Relaxed structures: Co2SnGe

Films of Co2SnGe were cut with (001) or (010) faces. Each has the bulk's composition, and bare surfaces. Indices refer to the conventional cell of the ordered crystal (P21/c). The in-plane lattice was held at the bulk's, and all atoms relaxed.

Co2SnGe (P21/c), relaxed in r2SCAN:
{"group": "P2_1/c", "cell": {"a": 6.914, "b": 6.298, "c": 5.352, "beta": 90.15}, "sites": [["Co", "4e", 0.0902, 0.7118, 0.5047], ["Co", "4e", 0.3278, 0.2241, 0.9915], ["Ge", "4e", 0.1183, 0.0521, 0.7039], ["Sn", "4e", 0.3805, 0.5976, 0.7781]]}

The (010) surface of Co2SnGe (P21/c), 9.4 Å film, relaxed in r2SCAN:
24
Lattice="5.3507 -0.0023 0 -0.0155 6.9152 0 0 0 21.7774" pbc="T T F"
Ge 3.87 0.793 6.607
Sn 3.844 4.292 7.005
Co 5.306 2.277 7.596
Co 5.303 6.301 7.66
Co 2.586 2.219 7.8
Co 2.626 6.357 7.978
Sn 1.223 4.278 8.618
Ge 1.118 0.875 9.004
Ge 4.176 6.071 9.68
Sn 4.097 2.603 9.89
Co 2.693 0.616 10.703
Co 2.695 4.606 10.774
Co 0.019 4.607 11.004
Co 0.018 0.617 11.075
Sn 1.421 2.604 11.888
Ge 1.501 6.073 12.098
Ge 3.794 0.874 12.774
Sn 3.899 4.277 13.159
Co 5.302 6.356 13.8
Co 5.261 2.218 13.978
Co 2.628 6.302 14.117
Co 2.63 2.278 14.181
Sn 1.168 4.293 14.773
Ge 1.195 0.794 15.171

The (010) surface of Co2SnGe (P21/c), 9.4 Å film, relaxed in PBEsol:
24
Lattice="5.3696 0 0 -0.0126 6.8203 0 0 0 21.7774" pbc="T T F"
Ge 3.886 0.794 6.612
Sn 3.845 4.228 7.016
Co 5.343 2.257 7.598
Co 5.349 6.206 7.624
Co 2.582 2.173 7.838
Co 2.628 6.276 7.983
Sn 1.23 4.218 8.654
Ge 1.096 0.851 9.033
Ge 4.212 5.996 9.647
Sn 4.117 2.575 9.893
Co 2.697 0.598 10.68
Co 2.709 4.565 10.757
Co 0.025 4.565 11.021
Co 0.013 0.598 11.098
Sn 1.432 2.575 11.884
Ge 1.527 5.996 12.131
Ge 3.781 0.851 12.745
Sn 3.915 4.218 13.124
Co 5.312 6.276 13.795
Co 5.267 2.173 13.94
Co 2.658 2.257 14.179
Co 2.664 6.206 14.153
Sn 1.161 4.228 14.761
Ge 1.201 0.794 15.166
